Relaxed structures: BeZn2SeTe2

In BeZn2SeTe2, a fraction x of the Be atoms was replaced by Mg. Every composition used one cell of 12 atoms with 2 of these sites, and the atoms and the lattice relaxed.

BeZn2SeTe2 (Imm2), relaxed in r2SCAN (our DFT code):
{"group": "Imm2", "cell": {"a": 4.092, "b": 12.361, "c": 5.804}, "sites": [["Be", "2a", 0, 0, 0.4791], ["Se", "2b", 0, 0.5, 0.7777], ["Te", "4d", 0, 0.1575, 0.7336], ["Zn", "4d", 0, 0.3446, 0.513]]}

BeZn2SeTe2 (Imm2), relaxed in AM05 (VASP):
{"group": "Imm2", "cell": {"a": 4.072, "b": 12.302, "c": 5.783}, "sites": [["Be", "2a", 0, 0, 0.5215], ["Se", "2b", 0, 0.5, 0.2211], ["Te", "4d", 0, 0.1574, 0.2667], ["Zn", "4d", 0, 0.3445, 0.4869]]}

BeZn2SeTe2 (Imm2), relaxed in r2SCAN+D3(BJ)+SOC (our DFT code):
{"group": "Imm2", "cell": {"a": 4.066, "b": 12.29, "c": 5.771}, "sites": [["Be", "2b", 0, 0.5, 0.5217], ["Se", "2a", 0, 0, 0.2217], ["Te", "4d", 0, 0.3426, 0.2668], ["Zn", "4d", 0, 0.1554, 0.4865]]}

MgBeZn4Se2Te4 (Cm), relaxed in PBEsol (our DFT code):
{"group": "Cm", "cell": {"a": 7.182, "b": 12.537, "c": 7.182, "beta": 108.36}, "sites": [["Be", "2a", 0.261, 0, 0.2401], ["Mg", "2a", 0.27, 0.5, 0.7294], ["Se", "2a", 0.0947, 0.5, 0.3532], ["Se", "2a", 0.1444, 0, 0.9082], ["Te", "4b", 0.1245, 0.3285, 0.8746], ["Te", "4b", 0.1282, 0.1549, 0.3725], ["Zn", "4b", 0.2402, 0.3387, 0.2553], ["Zn", "4b", 0.247, 0.1535, 0.7572]]}

MgBeZn4Se2Te4 (Cm), relaxed in AM05 (VASP):
{"group": "Cm", "cell": {"a": 7.211, "b": 12.582, "c": 7.212, "beta": 108.48}, "sites": [["Be", "2a", 0.2386, 0.5, 0.76], ["Mg", "2a", 0.2313, 0, 0.2697], ["Se", "2a", 0.3563, 0.5, 0.0927], ["Se", "2a", 0.4043, 0, 0.6464], ["Te", "4b", 0.3712, 0.3451, 0.6275], ["Te", "4b", 0.3761, 0.1716, 0.1253], ["Zn", "4b", 0.2533, 0.3462, 0.2428], ["Zn", "4b", 0.2591, 0.1613, 0.7449]]}

MgBeZn4Se2Te4 (Cm), relaxed in r2SCAN-L (VASP):
{"group": "Cm", "cell": {"a": 7.227, "b": 12.638, "c": 7.235, "beta": 108.66}, "sites": [["Be", "2a", 0.2617, 0, 0.2405], ["Mg", "2a", 0.269, 0.5, 0.7318], ["Se", "2a", 0.0969, 0.5, 0.3569], ["Se", "2a", 0.1421, 0, 0.9068], ["Te", "4b", 0.1248, 0.3297, 0.8736], ["Te", "4b", 0.1292, 0.155, 0.3718], ["Zn", "4b", 0.2402, 0.3391, 0.2545], ["Zn", "4b", 0.2459, 0.1541, 0.7572]]}

MgBeZn4Se2Te4 (Cm), relaxed in r2SCAN+D3(BJ)+SOC (our DFT code):
{"group": "Cm", "cell": {"a": 7.19, "b": 12.556, "c": 7.19, "beta": 108.45}, "sites": [["Be", "2a", 0.2388, 0.5, 0.7604], ["Mg", "2a", 0.2302, 0, 0.2703], ["Se", "2a", 0.3569, 0.5, 0.0931], ["Se", "2a", 0.4044, 0, 0.6452], ["Te", "4b", 0.3718, 0.3449, 0.6276], ["Te", "4b", 0.375, 0.1708, 0.1257], ["Zn", "4b", 0.253, 0.3462, 0.2425], ["Zn", "4b", 0.26, 0.1611, 0.7447]]}

MgBeZn4Se2Te4 (Cm), relaxed in HSE06 (VASP):
{"group": "Cm", "cell": {"a": 7.25, "b": 12.666, "c": 7.25, "beta": 108.6}, "sites": [["Be", "2a", 0.2613, 0, 0.2398], ["Mg", "2a", 0.2679, 0.5, 0.7314], ["Se", "2a", 0.0949, 0.5, 0.3557], ["Se", "2a", 0.142, 0, 0.9076], ["Te", "4b", 0.125, 0.3292, 0.8739], ["Te", "4b", 0.1295, 0.1543, 0.3715], ["Zn", "4b", 0.2406, 0.3391, 0.2551], ["Zn", "4b", 0.2468, 0.1535, 0.7573]]}

MgZn2SeTe2 (started in Imm2), relaxed in AM05 (VASP):
{"group": "Cm", "cell": {"a": 7.44, "b": 12.793, "c": 4.292, "beta": 125.23}, "sites": [["Mg", "2a", 0.0285, 0, 0.5286], ["Se", "2a", 0.2659, 0, 0.266], ["Te", "4b", 0.2392, 0.3298, 0.2391], ["Zn", "4b", 0.4887, 0.1608, 0.4886]]}

MgZn2SeTe2 (Imm2), relaxed in r2SCAN+D3(BJ)+SOC (our DFT code):
{"group": "Imm2", "cell": {"a": 4.278, "b": 12.752, "c": 6.051}, "sites": [["Mg", "2b", 0, 0.5, 0.5292], ["Se", "2a", 0, 0, 0.2638], ["Te", "4d", 0, 0.3306, 0.2402], ["Zn", "4d", 0, 0.1606, 0.4883]]}

MgZn2SeTe2 (started in Imm2), relaxed in HSE06 (VASP):
{"group": "Cm", "cell": {"a": 7.472, "b": 12.871, "c": 4.314, "beta": 125.27}, "sites": [["Mg", "2a", 0.4717, 0.5, 0.4719], ["Se", "2a", 0.2381, 0.5, 0.7383], ["Te", "4b", 0.2587, 0.1691, 0.7586], ["Zn", "4b", 0.0114, 0.3398, 0.5113]]}
